Cu6Ti2CrF18 (P-3m1)

The starting structure is that of Na2TiF6 (P-3m1), with the Ti on one of its sites replaced by Cr, and Na replaced by Cu.

Method
VASP relaxed the atoms and the lattice in PBE+U, with PBE PAW potentials (F, Ti_pv, Cr_pv, Cu), a 520 eV cutoff, Gaussian smearing of 0.05 eV, U = 3.7 eV on Cr d and 3×3×5 k-points along the computed cell's own vectors. r2SCAN was run once at that geometry, with no U, from the same starting spins. Its potential for Cr has the 3p shell in the core. The spins are collinear and spin–orbit coupling is left out, so no moment has an orbital part. An atom's moment is the part within a sphere round it, so the atoms' moments needn't add up to the cell's. In a test, such moments on V to Ni lay typically 0.2 to 0.4 μB from measured ordered moments.

Computing times, on virtual CPUs of a shared server
Method | k-points | Work | Runs | Total CPU time
PBE+U (VASP) | 3×3×5 | 1 cell of 27 atoms, relaxed | 5 | 7.6 h
r2SCAN (VASP) | 3×3×5 | 1 cell of 27 atoms, fixed geometry | 1 | 2.4 h
A total includes any relaxation, mostly from another method's geometry, and further runs for band edges, spin states, other properties or references, whose cells and meshes can differ.

A machine-learned potential finds that the relaxed structure, once disturbed, distorts and gains about 28 meV per atom or more. In a metal, r2SCAN tends to overstate moments. The PBE+U formation energy is against the pure elements, each relaxed by the same method but with no U on Cr. It includes the fitted corrections of Wang et al. (2021) that the Materials Project uses: −0.462 eV for each F and −1.999 eV for each Cr. In a test on known compounds, such values lay typically 0.05 eV per atom from measured enthalpies, and over 0.18 in one case of ten. It doesn't show whether the crystal is stable against other compounds.

Structure
The crystal is trigonal (P-3m1). Its 27-atom cell in fractional coordinates:
a, b, c = 9.304, 9.304, 4.756 Å; α, β, γ = 90°, 90°, 120°
F 0.5684 0.4316 0.7844
F 0.5684 0.1368 0.7844
F 0.8632 0.4316 0.7844
F 0.1368 0.5684 0.2156
F 0.4316 0.8632 0.2156
F 0.4316 0.5684 0.2156
F 0.764 0.236 0.3184
F 0.764 0.5279 0.3184
F 0.4721 0.236 0.3184
F 0.1053 0.8947 0.2072
F 0.1053 0.2105 0.2072
F 0.7895 0.8947 0.2072
F 0.2105 0.1053 0.7928
F 0.8947 0.7895 0.7928
F 0.8947 0.1053 0.7928
F 0.236 0.764 0.6816
F 0.236 0.4721 0.6816
F 0.5279 0.764 0.6816
Ti 0.6667 0.3333 0.5313
Ti 0.3333 0.6667 0.4687
Cr 0 0 0
Cu 0.3393 0.3393 0
Cu 0 0.6607 0
Cu 0.6607 0 0
Cu 0.6607 0.6607 0
Cu 0 0.3393 0
Cu 0.3393 0 0

Spin moments in μB, in the same order of atoms:
PBE+U: 0.01 0.01 0.01 0.01 0.01 0.01 0.00 0.00 0.00 0.00 0.00 0.00 0.00 0.00 0.00 0.00 0.00 0.00 −0.05 −0.05 2.96 0.16 0.16 0.16 0.16 0.16 0.16
r2SCAN: 0.01 0.01 0.01 0.01 0.01 0.01 0.00 0.00 0.00 0.01 0.01 0.01 0.01 0.01 0.01 0.00 0.00 0.00 −0.09 −0.09 2.90 0.18 0.18 0.18 0.18 0.18 0.18

Results
Net spin moment of the 27-atom cell: PBE+U gives 4.00 μB, r2SCAN gives 4.00 μB
Formation energy: PBE+U gives −2.455 eV/atom
Volume: PBE+U gives 13.21 Å³ per atom

In PBE+U the state given has parallel spins, and no gap or one of under 0.1 eV. Its spins started with sizes of 0.6 μB on Ti, 4 μB on Cr and 1 μB on Cu. The crystal was relaxed from a start with parallel spins. No other order was tried, so the true one is left open. The relaxation kept the symmetry of the atoms and their starting spins. Any distortions of under 0.02 Å were then averaged out.